Relaxed structures: In7As4Sb3

In In7As4Sb3, one As atom in 8 (site 2 of 2) was replaced by S, Ge or Sn. All runs used one cell of 28 atoms, in which the atoms and the lattice relaxed.

In7As4Sb3 (R3), relaxed in r2SCAN+rVV10:
{"group": "R3", "cell": {"a": 11.722, "c": 10.857}, "sites": [["As", "3a", 0, 0, 0.4396], ["As", "9b", 0.1433, 0.7131, 0.4249], ["In", "3a", 0, 0, 0.6839], ["In", "9b", 0.0565, 0.2337, 0.3537], ["In", "9b", 0.1359, 0.7166, 0.6682], ["Sb", "9b", 0.0494, 0.2401, 0.0954]]}

S substituting for As (site 2 of 2) in In7As4Sb3 (R3), 1 in 8, relaxed in r2SCAN:
{"group": "R3", "cell": {"a": 11.821, "c": 21.808}, "sites": [["As", "3a", 0, 0, 0.7202], ["As", "9b", 0.047, 0.2383, 0.879], ["As", "9b", 0.0475, 0.2371, 0.3781], ["In", "3a", 0, 0, 0.3426], ["In", "3a", 0, 0, 0.8425], ["In", "9b", 0.0499, 0.2483, 0.0008], ["In", "9b", 0.052, 0.2477, 0.5004], ["In", "9b", 0.1535, 0.7218, 0.8431], ["In", "9b", 0.1552, 0.7214, 0.3448], ["S", "3a", 0, 0, 0.2188], ["Sb", "9b", 0.1441, 0.7153, 0.7139], ["Sb", "9b", 0.1447, 0.7181, 0.2151]]}

S substituting for As (site 2 of 2) in In7As4Sb3 (R3), 1 in 8, relaxed in PBEsol:
{"group": "R3", "cell": {"a": 11.758, "c": 21.708}, "sites": [["As", "3a", 0, 0, 0.7203], ["As", "9b", 0.047, 0.2383, 0.8789], ["As", "9b", 0.0475, 0.237, 0.3781], ["In", "3a", 0, 0, 0.3422], ["In", "3a", 0, 0, 0.8426], ["In", "9b", 0.0498, 0.2483, 0.0007], ["In", "9b", 0.0523, 0.2476, 0.5003], ["In", "9b", 0.1537, 0.7213, 0.8432], ["In", "9b", 0.155, 0.7212, 0.345], ["S", "3a", 0, 0, 0.2188], ["Sb", "9b", 0.1443, 0.7151, 0.714], ["Sb", "9b", 0.1452, 0.7183, 0.2153]]}

S substituting for As (site 2 of 2) in In7As4Sb3 (R3), 1 in 8, relaxed in r2SCAN+rVV10:
{"group": "R3", "cell": {"a": 11.761, "c": 21.699}, "sites": [["As", "3a", 0, 0, 0.7205], ["As", "9b", 0.047, 0.2382, 0.8789], ["As", "9b", 0.0476, 0.237, 0.378], ["In", "3a", 0, 0, 0.3425], ["In", "3a", 0, 0, 0.8428], ["In", "9b", 0.0499, 0.2484, 0.0007], ["In", "9b", 0.0523, 0.2478, 0.5002], ["In", "9b", 0.1538, 0.7217, 0.8433], ["In", "9b", 0.1553, 0.7213, 0.3449], ["S", "3a", 0, 0, 0.2189], ["Sb", "9b", 0.1442, 0.7153, 0.714], ["Sb", "9b", 0.145, 0.7184, 0.2152]]}

S substituting for As (site 2 of 2) in In7As4Sb3 (R3), 1 in 8, relaxed in HSE06:
{"group": "R3", "cell": {"a": 11.797, "c": 21.88}, "sites": [["As", "3a", 0, 0, 0.72], ["As", "9b", 0.0471, 0.2382, 0.8794], ["As", "9b", 0.0473, 0.2369, 0.3786], ["In", "3a", 0, 0, 0.3418], ["In", "3a", 0, 0, 0.8421], ["In", "9b", 0.0502, 0.2481, 0.0007], ["In", "9b", 0.0517, 0.2476, 0.5005], ["In", "9b", 0.1533, 0.7218, 0.843], ["In", "9b", 0.155, 0.7215, 0.3442], ["S", "3a", 0, 0, 0.2185], ["Sb", "9b", 0.1443, 0.7158, 0.7143], ["Sb", "9b", 0.1446, 0.7179, 0.2151]]}

Ge substituting for As (site 2 of 2) in In7As4Sb3 (R3), 1 in 8, relaxed in r2SCAN:
{"group": "R3", "cell": {"a": 11.76, "c": 21.905}, "sites": [["As", "3a", 0, 0, 0.7195], ["As", "9b", 0.046, 0.2363, 0.3801], ["As", "9b", 0.0474, 0.2359, 0.8796], ["Ge", "3a", 0, 0, 0.2202], ["In", "3a", 0, 0, 0.3396], ["In", "3a", 0, 0, 0.8414], ["In", "9b", 0.0493, 0.2488, 0.5009], ["In", "9b", 0.0497, 0.247, 0.001], ["In", "9b", 0.1572, 0.7249, 0.3425], ["In", "9b", 0.1599, 0.7234, 0.8436], ["Sb", "9b", 0.1412, 0.7161, 0.7147], ["Sb", "9b", 0.1419, 0.7151, 0.2139]]}

Ge substituting for As (site 2 of 2) in In7As4Sb3 (R3), 1 in 8, relaxed in PBEsol:
{"group": "R3", "cell": {"a": 11.706, "c": 21.819}, "sites": [["As", "3a", 0, 0, 0.7195], ["As", "9b", 0.046, 0.2361, 0.3801], ["As", "9b", 0.0476, 0.236, 0.8797], ["Ge", "3a", 0, 0, 0.2204], ["In", "3a", 0, 0, 0.34], ["In", "3a", 0, 0, 0.8414], ["In", "9b", 0.0493, 0.249, 0.5009], ["In", "9b", 0.0497, 0.2469, 0.001], ["In", "9b", 0.1574, 0.7251, 0.3424], ["In", "9b", 0.1597, 0.7233, 0.8435], ["Sb", "9b", 0.141, 0.716, 0.7148], ["Sb", "9b", 0.1418, 0.7149, 0.2139]]}

Ge substituting for As (site 2 of 2) in In7As4Sb3 (R3), 1 in 8, relaxed in r2SCAN+rVV10:
{"group": "R3", "cell": {"a": 11.701, "c": 21.805}, "sites": [["As", "3a", 0, 0, 0.7196], ["As", "9b", 0.046, 0.2362, 0.3801], ["As", "9b", 0.0475, 0.2359, 0.8796], ["Ge", "3a", 0, 0, 0.2205], ["In", "3a", 0, 0, 0.3399], ["In", "3a", 0, 0, 0.8415], ["In", "9b", 0.0493, 0.2489, 0.5008], ["In", "9b", 0.0498, 0.247, 0.0009], ["In", "9b", 0.1574, 0.7251, 0.3425], ["In", "9b", 0.1601, 0.7234, 0.8436], ["Sb", "9b", 0.1412, 0.7161, 0.7148], ["Sb", "9b", 0.1418, 0.715, 0.2139]]}

Ge substituting for As (site 2 of 2) in In7As4Sb3 (R3), 1 in 8, relaxed in HSE06:
{"group": "R3", "cell": {"a": 11.788, "c": 21.785}, "sites": [["As", "3a", 0, 0, 0.7187], ["As", "9b", 0.0458, 0.2361, 0.3798], ["As", "9b", 0.0467, 0.2353, 0.8793], ["Ge", "3a", 0, 0, 0.219], ["In", "3a", 0, 0, 0.3397], ["In", "3a", 0, 0, 0.8415], ["In", "9b", 0.0491, 0.2481, 0.5016], ["In", "9b", 0.0495, 0.2466, 0.0015], ["In", "9b", 0.1569, 0.725, 0.3427], ["In", "9b", 0.1595, 0.7241, 0.8442], ["Sb", "9b", 0.1409, 0.716, 0.7145], ["Sb", "9b", 0.1412, 0.7149, 0.2135]]}

Sn substituting for As (site 2 of 2) in In7As4Sb3 (R3), 1 in 8, relaxed in r2SCAN:
{"group": "R3", "cell": {"a": 11.822, "c": 22.015}, "sites": [["As", "3a", 0, 0, 0.7193], ["As", "9b", 0.045, 0.2329, 0.8805], ["As", "9b", 0.0465, 0.2382, 0.3813], ["In", "3a", 0, 0, 0.3453], ["In", "3a", 0, 0, 0.8412], ["In", "9b", 0.0482, 0.2496, 0.5014], ["In", "9b", 0.0509, 0.2475, 0.0018], ["In", "9b", 0.1504, 0.7269, 0.8412], ["In", "9b", 0.1586, 0.726, 0.3419], ["Sb", "9b", 0.1401, 0.7174, 0.7132], ["Sb", "9b", 0.143, 0.7136, 0.2136], ["Sn", "3a", 0, 0, 0.2197]]}

Sn substituting for As (site 2 of 2) in In7As4Sb3 (R3), 1 in 8, relaxed in PBEsol:
{"group": "R3", "cell": {"a": 11.766, "c": 21.925}, "sites": [["As", "3a", 0, 0, 0.7193], ["As", "9b", 0.0452, 0.233, 0.8806], ["As", "9b", 0.0466, 0.238, 0.3812], ["In", "3a", 0, 0, 0.3456], ["In", "3a", 0, 0, 0.8412], ["In", "9b", 0.0482, 0.2498, 0.5013], ["In", "9b", 0.051, 0.2475, 0.0018], ["In", "9b", 0.1502, 0.7267, 0.8412], ["In", "9b", 0.1588, 0.726, 0.3418], ["Sb", "9b", 0.14, 0.7174, 0.7132], ["Sb", "9b", 0.143, 0.7134, 0.2135], ["Sn", "3a", 0, 0, 0.2198]]}

Sn substituting for As (site 2 of 2) in In7As4Sb3 (R3), 1 in 8, relaxed in r2SCAN+rVV10:
{"group": "R3", "cell": {"a": 11.761, "c": 21.913}, "sites": [["As", "3a", 0, 0, 0.7194], ["As", "9b", 0.045, 0.2328, 0.8806], ["As", "9b", 0.0465, 0.2381, 0.3812], ["In", "3a", 0, 0, 0.3456], ["In", "3a", 0, 0, 0.8413], ["In", "9b", 0.0481, 0.2497, 0.5013], ["In", "9b", 0.0511, 0.2476, 0.0017], ["In", "9b", 0.1506, 0.7269, 0.8412], ["In", "9b", 0.1589, 0.7261, 0.3418], ["Sb", "9b", 0.1401, 0.7175, 0.7132], ["Sb", "9b", 0.1429, 0.7134, 0.2135], ["Sn", "3a", 0, 0, 0.22]]}

Sn substituting for As (site 2 of 2) in In7As4Sb3 (R3), 1 in 8, relaxed in HSE06:
{"group": "R3", "cell": {"a": 11.845, "c": 21.901}, "sites": [["As", "3a", 0, 0, 0.7186], ["As", "9b", 0.044, 0.2322, 0.8802], ["As", "9b", 0.0462, 0.2379, 0.3808], ["In", "3a", 0, 0, 0.3452], ["In", "3a", 0, 0, 0.8412], ["In", "9b", 0.0476, 0.2486, 0.5019], ["In", "9b", 0.0504, 0.2469, 0.002], ["In", "9b", 0.1503, 0.7275, 0.8421], ["In", "9b", 0.158, 0.7257, 0.342], ["Sb", "9b", 0.1399, 0.7171, 0.7132], ["Sb", "9b", 0.1421, 0.713, 0.2132], ["Sn", "3a", 0, 0, 0.2185]]}
